Relaxed structures: MoB2

In MoB2, every Mo atom was replaced by Ti, V or Nb. Each began in the structure of MoB2, and the atoms and the lattice relaxed within its symmetry.

NbB2 (P6/mmm), held on the lattice of MoB2, relaxed in PBEsol (Quantum ESPRESSO):
{"group": "P6/mmm", "cell": {"a": 3.019, "c": 3.275}, "sites": [["B", "2d", "1/3", "2/3", 0.5], ["Nb", "1a", 0, 0, 0]]}

NbB2 (P6/mmm), held on the lattice of MoB2, relaxed in PBE (GPAW):
{"group": "P6/mmm", "cell": {"a": 3.027, "c": 3.328}, "sites": [["B", "2d", "1/3", "2/3", 0.5], ["Nb", "1a", 0, 0, 0]]}

NbB2 (P6/mmm), held on the lattice of MoB2, relaxed in r2SCAN (VASP):
{"group": "P6/mmm", "cell": {"a": 3.021, "c": 3.318}, "sites": [["B", "2d", "1/3", "2/3", 0.5], ["Nb", "1a", 0, 0, 0]]}
